LaWAs3 (R-3c)

This crystal was modelled from LaWN3 (R3c) by replacing N by As.

Method
PBEsol: plane-wave DFT (VASP), gave the structure
PET-OMat-S: machine-learned potential, relaxed for itself

Computing times, on virtual CPUs of a shared server
Method | k-points | One run
PBEsol (VASP) | 6×6×6 | 3 min on 2 CPUs
PET-OMat-S | n/a | under 1 s on 1 CPU
One run is the wall time to compute the 10-atom cell from scratch, at fixed geometry with those k-points, plus any analysis of its bands, orbitals and charges, which differs between methods.

A machine-learned potential finds that this structure, once disturbed, distorts and gains at least 86 meV per atom. The density of states is a broadened average over interpolated bands, and can be 20% or more from the value at the Fermi level itself. The orbitals' densities at the program's own Fermi level add up to more than the PBEsol density of states. Two such values in three are over 10% too low, and some by half.

Properties
Property | PBEsol | PET-OMat-S
Formation energy (eV/atom) | −0.364 | −0.339
Volume per atom (Å³) | 22.20 | 23.02
Density of states at E_F (states/eV per atom) | 0.45 | n/a

It has no band gap in PBEsol, and the states at the Fermi level are mainly W d and As p.

Stability
At 0 K, PET-OMat-S finds it unstable against strain.

Structure
The crystal is trigonal (R-3c). Its primitive cell in extended XYZ format, in Å:
10
Lattice="3.6172 2.0884 4.898 -3.6172 2.0884 4.898 0 -4.1768 4.898" pbc="T T T"
As 2.994 0 8.028
As 0.623 2.088 5.579
As -2.12 -0.504 5.579
As 1.497 -1.584 5.579
As -1.497 2.593 8.028
As -1.497 -2.593 8.028
La 0 0 8.028
La 0 0 0.681
W 0 0 11.701
W 0 0 4.354